Relaxed structures: PtPdSi2

A uniaxial stress strained PtPdSi2 along [100]. Positive strain is tensile. Indices refer to the conventional cell of the ordered crystal (Pmn21). The atoms and the rest of the lattice relaxed, so that the only stress is the imposed one.

PtPdSi2 (Pmn21), -1.5% uniaxial strain along [100], relaxed in r2SCAN (VASP):
{"group": "Pmn2_1", "cell": {"a": 3.51, "b": 5.609, "c": 6.053}, "sites": [["Pd", "2a", 0, 0.2501, 0.6931], ["Pt", "2a", 0, 0.7485, 0.8071], ["Si", "2a", 0, 0.425, 0.0764], ["Si", "2a", 0, 0.9321, 0.4234]]}

PtPdSi2 (Pmn21), -1.5% uniaxial strain along [100], relaxed in PBE (Quantum ESPRESSO):
{"group": "Pmn2_1", "cell": {"a": 3.528, "b": 5.654, "c": 6.09}, "sites": [["Pd", "2a", 0, 0.2516, 0.6928], ["Pt", "2a", 0, 0.7495, 0.8074], ["Si", "2a", 0, 0.4259, 0.0771], ["Si", "2a", 0, 0.9329, 0.4227]]}

PtPdSi2 (Pmn21), -3% uniaxial strain along [100], relaxed in r2SCAN (VASP):
{"group": "Pmn2_1", "cell": {"a": 3.457, "b": 5.642, "c": 6.088}, "sites": [["Pd", "2a", 0, 0.2505, 0.6934], ["Pt", "2a", 0, 0.7486, 0.807], ["Si", "2a", 0, 0.425, 0.0738], ["Si", "2a", 0, 0.9322, 0.4258]]}

PtPdSi2 (Pmn21), -3% uniaxial strain along [100], relaxed in PBE (Quantum ESPRESSO):
{"group": "Pmn2_1", "cell": {"a": 3.474, "b": 5.685, "c": 6.127}, "sites": [["Pd", "2a", 0, 0.2519, 0.6931], ["Pt", "2a", 0, 0.7497, 0.8072], ["Si", "2a", 0, 0.4259, 0.0743], ["Si", "2a", 0, 0.9331, 0.4253]]}

PtPdSi2 (Pmn21), -4.5% uniaxial strain along [100], relaxed in r2SCAN (VASP):
{"group": "Pmn2_1", "cell": {"a": 3.403, "b": 5.676, "c": 6.121}, "sites": [["Pd", "2a", 0, 0.2509, 0.6937], ["Pt", "2a", 0, 0.7487, 0.8069], ["Si", "2a", 0, 0.425, 0.0712], ["Si", "2a", 0, 0.9324, 0.4282]]}

PtPdSi2 (Pmn21), -4.5% uniaxial strain along [100], relaxed in PBE (Quantum ESPRESSO):
{"group": "Pmn2_1", "cell": {"a": 3.421, "b": 5.721, "c": 6.162}, "sites": [["Pd", "2a", 0, 0.2523, 0.6935], ["Pt", "2a", 0, 0.7497, 0.807], ["Si", "2a", 0, 0.426, 0.0716], ["Si", "2a", 0, 0.9333, 0.4279]]}

PtPdSi2 (Pmn21), -4.5% uniaxial strain along [100], other dimensions held, relaxed in r2SCAN (VASP):
{"group": "Pmn2_1", "cell": {"a": 3.403, "b": 5.579, "c": 6.014}, "sites": [["Pd", "2a", 0, 0.2536, 0.6917], ["Pt", "2a", 0, 0.752, 0.8088], ["Si", "2a", 0, 0.4234, 0.0729], ["Si", "2a", 0, 0.9293, 0.4265]]}

PtPdSi2 (Pmn21), -4.5% uniaxial strain along [100], other dimensions held, relaxed in PBE (Quantum ESPRESSO):
{"group": "Pmn2_1", "cell": {"a": 3.421, "b": 5.621, "c": 6.05}, "sites": [["Pd", "2a", 0, 0.255, 0.6915], ["Pt", "2a", 0, 0.7531, 0.809], ["Si", "2a", 0, 0.4242, 0.0734], ["Si", "2a", 0, 0.93, 0.4261]]}
